Relaxed structures: CaPt7Bi2P2

In CaPt7Bi2P2, one Pt atom in 14 (12-fold site) was replaced by Co, Ni or Cu. All runs used one cell of 24 atoms, in which the atoms and the lattice relaxed.

CaPt7Bi2P2 (I4/mmm), relaxed in r2SCAN:
{"group": "I4/mmm", "cell": {"a": 3.986, "c": 29.375}, "sites": [["Bi", "4e", 0, 0, 0.2098], ["Ca", "2a", 0, 0, 0], ["P", "4e", 0, 0, 0.3837], ["Pt", "2b", 0, 0, 0.5], ["Pt", "4e", 0, 0, 0.3063], ["Pt", "8g", 0, 0.5, 0.0745]]}

CaPt7Bi2P2 (I4/mmm), relaxed in PBEsol:
{"group": "I4/mmm", "cell": {"a": 3.956, "c": 29.272}, "sites": [["Bi", "4e", 0, 0, 0.2097], ["Ca", "2a", 0, 0, 0], ["P", "4e", 0, 0, 0.3838], ["Pt", "2b", 0, 0, 0.5], ["Pt", "4e", 0, 0, 0.3064], ["Pt", "8g", 0, 0.5, 0.0738]]}

CaPt7Bi2P2 (I4/mmm), relaxed in HSE06:
{"group": "I4/mmm", "cell": {"a": 3.976, "c": 29.351}, "sites": [["Bi", "4e", 0, 0, 0.2104], ["Ca", "2a", 0, 0, 0], ["P", "4e", 0, 0, 0.384], ["Pt", "2b", 0, 0, 0.5], ["Pt", "4e", 0, 0, 0.3067], ["Pt", "8g", 0, 0.5, 0.0747]]}

CaPt7Bi2P2 (I4/mmm), relaxed in HSEsol:
{"group": "I4/mmm", "cell": {"a": 3.936, "c": 29.156}, "sites": [["Bi", "4e", 0, 0, 0.2101], ["Ca", "2a", 0, 0, 0], ["P", "4e", 0, 0, 0.3838], ["Pt", "2b", 0, 0, 0.5], ["Pt", "4e", 0, 0, 0.3064], ["Pt", "8g", 0, 0.5, 0.0743]]}

Co substituting for Pt (12-fold site) in CaPt7Bi2P2 (I4/mmm), 1 in 14, spin-polarized, relaxed in r2SCAN:
{"group": "Cmmm", "cell": {"a": 5.636, "b": 29.282, "c": 5.636}, "sites": [["Bi", "4i", 0, 0.2096, 0], ["Bi", "4j", 0, 0.2902, 0.5], ["Ca", "2a", 0, 0, 0], ["Ca", "2c", 0, 0.5, 0.5], ["Co", "2b", 0, 0.5, 0], ["P", "4i", 0, 0.384, 0], ["P", "4j", 0, 0.1157, 0.5], ["Pt", "2d", 0, 0, 0.5], ["Pt", "4i", 0, 0.3063, 0], ["Pt", "4j", 0, 0.1932, 0.5], ["Pt", "16r", 0.2487, 0.4265, 0.2487]]}

Co substituting for Pt (12-fold site) in CaPt7Bi2P2 (I4/mmm), 1 in 14, spin-polarized, relaxed in PBEsol:
{"group": "Cmmm", "cell": {"a": 5.586, "b": 29.189, "c": 5.586}, "sites": [["Bi", "4i", 0, 0.2097, 0], ["Bi", "4j", 0, 0.2903, 0.5], ["Ca", "2a", 0, 0, 0], ["Ca", "2c", 0, 0.5, 0.5], ["Co", "2b", 0, 0.5, 0], ["P", "4i", 0, 0.3842, 0], ["P", "4j", 0, 0.1157, 0.5], ["Pt", "2d", 0, 0, 0.5], ["Pt", "4i", 0, 0.3066, 0], ["Pt", "4j", 0, 0.1932, 0.5], ["Pt", "16r", 0.2488, 0.4272, 0.2489]]}

Co substituting for Pt (12-fold site) in CaPt7Bi2P2 (I4/mmm), 1 in 14, spin-polarized, relaxed in HSE06:
{"group": "Cmmm", "cell": {"a": 5.625, "b": 29.298, "c": 5.625}, "sites": [["Bi", "4i", 0, 0.2103, 0], ["Bi", "4j", 0, 0.2893, 0.5], ["Ca", "2a", 0, 0, 0], ["Ca", "2c", 0, 0.5, 0.5], ["Co", "2b", 0, 0.5, 0], ["P", "4i", 0, 0.3838, 0], ["P", "4j", 0, 0.1154, 0.5], ["Pt", "2d", 0, 0, 0.5], ["Pt", "4i", 0, 0.3063, 0], ["Pt", "4j", 0, 0.1928, 0.5], ["Pt", "16r", 0.2487, 0.4257, 0.2488]]}

Co substituting for Pt (12-fold site) in CaPt7Bi2P2 (I4/mmm), 1 in 14, spin-polarized, relaxed in HSEsol:
{"group": "Cmmm", "cell": {"a": 5.568, "b": 29.102, "c": 5.568}, "sites": [["Bi", "4i", 0, 0.2101, 0], ["Bi", "4j", 0, 0.2896, 0.5], ["Ca", "2a", 0, 0, 0], ["Ca", "2c", 0, 0.5, 0.5], ["Co", "2b", 0, 0.5, 0], ["P", "4i", 0, 0.3836, 0], ["P", "4j", 0, 0.1156, 0.5], ["Pt", "2d", 0, 0, 0.5], ["Pt", "4i", 0, 0.3061, 0], ["Pt", "4j", 0, 0.193, 0.5], ["Pt", "16r", 0.2487, 0.4262, 0.2488]]}

Ni substituting for Pt (12-fold site) in CaPt7Bi2P2 (I4/mmm), 1 in 14, relaxed in r2SCAN:
{"group": "Cmmm", "cell": {"a": 5.631, "b": 29.23, "c": 5.631}, "sites": [["Bi", "4i", 0, 0.2095, 0], ["Bi", "4j", 0, 0.2903, 0.5], ["Ca", "2a", 0, 0, 0], ["Ca", "2c", 0, 0.5, 0.5], ["Ni", "2b", 0, 0.5, 0], ["P", "4i", 0, 0.3844, 0], ["P", "4j", 0, 0.1154, 0.5], ["Pt", "2d", 0, 0, 0.5], ["Pt", "4i", 0, 0.3065, 0], ["Pt", "4j", 0, 0.1932, 0.5], ["Pt", "16r", 0.2488, 0.4265, 0.2488]]}

Ni substituting for Pt (12-fold site) in CaPt7Bi2P2 (I4/mmm), 1 in 14, relaxed in PBEsol:
{"group": "Cmmm", "cell": {"a": 5.586, "b": 29.162, "c": 5.586}, "sites": [["Bi", "4i", 0, 0.2096, 0], ["Bi", "4j", 0, 0.2902, 0.5], ["Ca", "2a", 0, 0, 0], ["Ca", "2c", 0, 0.5, 0.5], ["Ni", "2b", 0, 0.5, 0], ["P", "4i", 0, 0.3842, 0], ["P", "4j", 0, 0.1154, 0.5], ["Pt", "2d", 0, 0, 0.5], ["Pt", "4i", 0, 0.3066, 0], ["Pt", "4j", 0, 0.193, 0.5], ["Pt", "16r", 0.2488, 0.427, 0.2488]]}

Ni substituting for Pt (12-fold site) in CaPt7Bi2P2 (I4/mmm), 1 in 14, relaxed in HSE06:
{"group": "Cmmm", "cell": {"a": 5.616, "b": 29.235, "c": 5.616}, "sites": [["Bi", "4i", 0, 0.2102, 0], ["Bi", "4j", 0, 0.2896, 0.5], ["Ca", "2a", 0, 0, 0], ["Ca", "2c", 0, 0.5, 0.5], ["Ni", "2b", 0, 0.5, 0], ["P", "4i", 0, 0.3845, 0], ["P", "4j", 0, 0.1152, 0.5], ["Pt", "2d", 0, 0, 0.5], ["Pt", "4i", 0, 0.3068, 0], ["Pt", "4j", 0, 0.1928, 0.5], ["Pt", "16r", 0.2489, 0.4259, 0.2489]]}

Ni substituting for Pt (12-fold site) in CaPt7Bi2P2 (I4/mmm), 1 in 14, relaxed in HSEsol:
{"group": "Cmmm", "cell": {"a": 5.557, "b": 29.055, "c": 5.557}, "sites": [["Bi", "4i", 0, 0.21, 0], ["Bi", "4j", 0, 0.2898, 0.5], ["Ca", "2a", 0, 0, 0], ["Ca", "2c", 0, 0.5, 0.5], ["Ni", "2b", 0, 0.5, 0], ["P", "4i", 0, 0.3842, 0], ["P", "4j", 0, 0.1154, 0.5], ["Pt", "2d", 0, 0, 0.5], ["Pt", "4i", 0, 0.3065, 0], ["Pt", "4j", 0, 0.193, 0.5], ["Pt", "16r", 0.2489, 0.4264, 0.2488]]}

Cu substituting for Pt (12-fold site) in CaPt7Bi2P2 (I4/mmm), 1 in 14, relaxed in r2SCAN:
{"group": "Cmmm", "cell": {"a": 5.64, "b": 29.243, "c": 5.64}, "sites": [["Bi", "4i", 0, 0.2094, 0], ["Bi", "4j", 0, 0.29, 0.5], ["Ca", "2a", 0, 0, 0], ["Ca", "2c", 0, 0.5, 0.5], ["Cu", "2b", 0, 0.5, 0], ["P", "4i", 0, 0.3836, 0], ["P", "4j", 0, 0.1152, 0.5], ["Pt", "2d", 0, 0, 0.5], ["Pt", "4i", 0, 0.3059, 0], ["Pt", "4j", 0, 0.193, 0.5], ["Pt", "16r", 0.2486, 0.4264, 0.2486]]}

Cu substituting for Pt (12-fold site) in CaPt7Bi2P2 (I4/mmm), 1 in 14, relaxed in PBEsol:
{"group": "Cmmm", "cell": {"a": 5.595, "b": 29.171, "c": 5.595}, "sites": [["Bi", "4i", 0, 0.2095, 0], ["Bi", "4j", 0, 0.2899, 0.5], ["Ca", "2a", 0, 0, 0], ["Ca", "2c", 0, 0.5, 0.5], ["Cu", "2b", 0, 0.5, 0], ["P", "4i", 0, 0.3836, 0], ["P", "4j", 0, 0.1153, 0.5], ["Pt", "2d", 0, 0, 0.5], ["Pt", "4i", 0, 0.306, 0], ["Pt", "4j", 0, 0.1929, 0.5], ["Pt", "16r", 0.2487, 0.4269, 0.2487]]}

Cu substituting for Pt (12-fold site) in CaPt7Bi2P2 (I4/mmm), 1 in 14, relaxed in HSE06:
{"group": "Cmmm", "cell": {"a": 5.624, "b": 29.27, "c": 5.623}, "sites": [["Bi", "4i", 0, 0.21, 0], ["Bi", "4j", 0, 0.2892, 0.5], ["Ca", "2a", 0, 0, 0], ["Ca", "2c", 0, 0.5, 0.5], ["Cu", "2b", 0, 0.5, 0], ["P", "4i", 0, 0.3836, 0], ["P", "4j", 0, 0.115, 0.5], ["Pt", "2d", 0, 0, 0.5], ["Pt", "4i", 0, 0.3061, 0], ["Pt", "4j", 0, 0.1925, 0.5], ["Pt", "16r", 0.2486, 0.4259, 0.2487]]}

Cu substituting for Pt (12-fold site) in CaPt7Bi2P2 (I4/mmm), 1 in 14, relaxed in HSEsol:
{"group": "Cmmm", "cell": {"a": 5.57, "b": 29.055, "c": 5.569}, "sites": [["Bi", "4i", 0, 0.2097, 0], ["Bi", "4j", 0, 0.2895, 0.5], ["Ca", "2a", 0, 0, 0], ["Ca", "2c", 0, 0.5, 0.5], ["Cu", "2b", 0, 0.5, 0], ["P", "4i", 0, 0.3835, 0], ["P", "4j", 0, 0.1152, 0.5], ["Pt", "2d", 0, 0, 0.5], ["Pt", "4i", 0, 0.3058, 0], ["Pt", "4j", 0, 0.1928, 0.5], ["Pt", "16r", 0.2486, 0.4263, 0.2487]]}
